Relaxed structures: Hf2TiNb3N6

In Hf2TiNb3N6, one N atom in 24 (site 1 of 6) was replaced by C, S or Se. All runs used one cell of 48 atoms, in which the atoms and the lattice relaxed.

C substituting for N (site 1 of 6) in Hf2TiNb3N6 (P3m1), 1 in 24, relaxed in r2SCAN:
{"group": "P3m1", "cell": {"a": 6.05, "c": 16.36}, "sites": [["C", "1a", 0, 0, 0.0041], ["Hf", "1c", "2/3", "1/3", 0.2566], ["Hf", "1c", "2/3", "1/3", 0.9165], ["Hf", "3d", 0.1663, 0.3326, 0.9174], ["Hf", "3d", 0.1666, 0.3331, 0.2572], ["N", "1a", 0, 0, 0.1699], ["N", "1a", 0, 0, 0.3392], ["N", "1a", 0, 0, 0.4961], ["N", "1a", 0, 0, 0.6629], ["N", "1a", 0, 0, 0.8287], ["N", "3d", 0.0001, 0.5, 0.496], ["N", "3d", 0.0001, 0.5001, 0.6631], ["N", "3d", 0.0006, 0.5003, 0.0032], ["N", "3d", 0.0021, 0.501, 0.1696], ["N", "3d", 0.5001, 0.0002, 0.339], ["N", "3d", 0.5006, 0.0013, 0.8297], ["Nb", "1b", "1/3", "2/3", 0.0863], ["Nb", "1b", "1/3", "2/3", 0.7481], ["Nb", "1c", "2/3", "1/3", 0.5777], ["Nb", "3d", 0.1666, 0.3333, 0.5778], ["Nb", "3d", 0.3327, 0.1664, 0.0853], ["Nb", "3d", 0.3336, 0.1668, 0.7475], ["Ti", "1b", "1/3", "2/3", 0.4142], ["Ti", "3d", 0.3337, 0.1669, 0.4141]]}

C substituting for N (site 1 of 6) in Hf2TiNb3N6 (P3m1), 1 in 24, relaxed in PBE:
{"group": "P3m1", "cell": {"a": 6.077, "c": 16.385}, "sites": [["C", "1a", 0, 0, 0.0041], ["Hf", "1c", "2/3", "1/3", 0.2565], ["Hf", "1c", "2/3", "1/3", 0.9163], ["Hf", "3d", 0.1662, 0.3324, 0.9172], ["Hf", "3d", 0.1666, 0.3332, 0.2571], ["N", "1a", 0, 0, 0.1693], ["N", "1a", 0, 0, 0.3395], ["N", "1a", 0, 0, 0.4969], ["N", "1a", 0, 0, 0.6629], ["N", "1a", 0, 0, 0.8281], ["N", "3d", 0.0001, 0.5, 0.4967], ["N", "3d", 0.0001, 0.5001, 0.6631], ["N", "3d", 0.0006, 0.5003, 0.0034], ["N", "3d", 0.0021, 0.501, 0.169], ["N", "3d", 0.5001, 0.0002, 0.3393], ["N", "3d", 0.5006, 0.0012, 0.8291], ["Nb", "1b", "1/3", "2/3", 0.0861], ["Nb", "1b", "1/3", "2/3", 0.7478], ["Nb", "1c", "2/3", "1/3", 0.5779], ["Nb", "3d", 0.1666, 0.3333, 0.5781], ["Nb", "3d", 0.3328, 0.1664, 0.0852], ["Nb", "3d", 0.3336, 0.1668, 0.7473], ["Ti", "1b", "1/3", "2/3", 0.4148], ["Ti", "3d", 0.3337, 0.1668, 0.4146]]}

S substituting for N (site 1 of 6) in Hf2TiNb3N6 (P3m1), 1 in 24, relaxed in r2SCAN:
{"group": "P3m1", "cell": {"a": 6.067, "c": 16.564}, "sites": [["Hf", "1c", "2/3", "1/3", 0.2612], ["Hf", "1c", "2/3", "1/3", 0.9173], ["Hf", "3d", 0.1664, 0.3327, 0.26], ["Hf", "3d", 0.1744, 0.3488, 0.9094], ["N", "1a", 0, 0, 0.1739], ["N", "1a", 0, 0, 0.3412], ["N", "1a", 0, 0, 0.4963], ["N", "1a", 0, 0, 0.6608], ["N", "1a", 0, 0, 0.8247], ["N", "3d", 0.0005, 0.5002, 0.3409], ["N", "3d", 0.0032, 0.5016, 0.1725], ["N", "3d", 0.5001, 0.0002, 0.4963], ["N", "3d", 0.5002, 0.0003, 0.6609], ["N", "3d", 0.5008, 0.0017, 0.0045], ["N", "3d", 0.5027, 0.0055, 0.8257], ["Nb", "1b", "1/3", "2/3", 0.0869], ["Nb", "1b", "1/3", "2/3", 0.7438], ["Nb", "1c", "2/3", "1/3", 0.5769], ["Nb", "3d", 0.1666, 0.3332, 0.5768], ["Nb", "3d", 0.3331, 0.1665, 0.7443], ["Nb", "3d", 0.3473, 0.1737, 0.0925], ["S", "1a", 0, 0, 0.0037], ["Ti", "1b", "1/3", "2/3", 0.4151], ["Ti", "3d", 0.3331, 0.1665, 0.4156]]}

S substituting for N (site 1 of 6) in Hf2TiNb3N6 (P3m1), 1 in 24, relaxed in PBE:
{"group": "P3m1", "cell": {"a": 6.095, "c": 16.585}, "sites": [["Hf", "1c", "2/3", "1/3", 0.261], ["Hf", "1c", "2/3", "1/3", 0.9171], ["Hf", "3d", 0.1664, 0.3327, 0.2599], ["Hf", "3d", 0.174, 0.3479, 0.909], ["N", "1a", 0, 0, 0.1732], ["N", "1a", 0, 0, 0.3415], ["N", "1a", 0, 0, 0.497], ["N", "1a", 0, 0, 0.6607], ["N", "1a", 0, 0, 0.8244], ["N", "3d", 0.0004, 0.5002, 0.3413], ["N", "3d", 0.0037, 0.5018, 0.1719], ["N", "3d", 0.5001, 0.0001, 0.4971], ["N", "3d", 0.5001, 0.0002, 0.6609], ["N", "3d", 0.5006, 0.0013, 0.0045], ["N", "3d", 0.5028, 0.0056, 0.8251], ["Nb", "1b", "1/3", "2/3", 0.0866], ["Nb", "1b", "1/3", "2/3", 0.7437], ["Nb", "1c", "2/3", "1/3", 0.5773], ["Nb", "3d", 0.1666, 0.3332, 0.5771], ["Nb", "3d", 0.333, 0.1665, 0.744], ["Nb", "3d", 0.3475, 0.1738, 0.0924], ["S", "1a", 0, 0, 0.0037], ["Ti", "1b", "1/3", "2/3", 0.4157], ["Ti", "3d", 0.3331, 0.1665, 0.4162]]}

Se substituting for N (site 1 of 6) in Hf2TiNb3N6 (P3m1), 1 in 24, relaxed in r2SCAN:
{"group": "P3m1", "cell": {"a": 6.082, "c": 16.629}, "sites": [["Hf", "1c", "2/3", "1/3", 0.2627], ["Hf", "1c", "2/3", "1/3", 0.9185], ["Hf", "3d", 0.1663, 0.3326, 0.261], ["Hf", "3d", 0.1765, 0.3531, 0.9062], ["N", "1a", 0, 0, 0.1758], ["N", "1a", 0, 0, 0.3419], ["N", "1a", 0, 0, 0.4962], ["N", "1a", 0, 0, 0.6599], ["N", "1a", 0, 0, 0.8228], ["N", "3d", 0.0005, 0.5003, 0.3416], ["N", "3d", 0.0044, 0.5022, 0.1743], ["N", "3d", 0.5001, 0.0002, 0.4963], ["N", "3d", 0.5002, 0.0004, 0.66], ["N", "3d", 0.501, 0.0019, 0.0051], ["N", "3d", 0.5038, 0.0076, 0.8242], ["Nb", "1b", "1/3", "2/3", 0.0871], ["Nb", "1b", "1/3", "2/3", 0.7424], ["Nb", "1c", "2/3", "1/3", 0.5765], ["Nb", "3d", 0.1666, 0.3333, 0.5763], ["Nb", "3d", 0.3333, 0.1667, 0.743], ["Nb", "3d", 0.352, 0.176, 0.0953], ["Se", "1a", 0, 0, 0.0033], ["Ti", "1b", "1/3", "2/3", 0.4153], ["Ti", "3d", 0.3327, 0.1663, 0.4159]]}

Se substituting for N (site 1 of 6) in Hf2TiNb3N6 (P3m1), 1 in 24, relaxed in PBE:
{"group": "P3m1", "cell": {"a": 6.11, "c": 16.652}, "sites": [["Hf", "1c", "2/3", "1/3", 0.2625], ["Hf", "1c", "2/3", "1/3", 0.9185], ["Hf", "3d", 0.1663, 0.3326, 0.2609], ["Hf", "3d", 0.1761, 0.3522, 0.9056], ["N", "1a", 0, 0, 0.1751], ["N", "1a", 0, 0, 0.3422], ["N", "1a", 0, 0, 0.497], ["N", "1a", 0, 0, 0.6598], ["N", "1a", 0, 0, 0.8225], ["N", "3d", 0.0005, 0.5002, 0.342], ["N", "3d", 0.0052, 0.5026, 0.1737], ["N", "3d", 0.5001, 0.0002, 0.4971], ["N", "3d", 0.5001, 0.0003, 0.66], ["N", "3d", 0.5007, 0.0014, 0.0051], ["N", "3d", 0.504, 0.0079, 0.8235], ["Nb", "1b", "1/3", "2/3", 0.0868], ["Nb", "1b", "1/3", "2/3", 0.7422], ["Nb", "1c", "2/3", "1/3", 0.5769], ["Nb", "3d", 0.1666, 0.3333, 0.5766], ["Nb", "3d", 0.3333, 0.1666, 0.7427], ["Nb", "3d", 0.3524, 0.1762, 0.0954], ["Se", "1a", 0, 0, 0.0034], ["Ti", "1b", "1/3", "2/3", 0.4158], ["Ti", "3d", 0.3328, 0.1664, 0.4166]]}
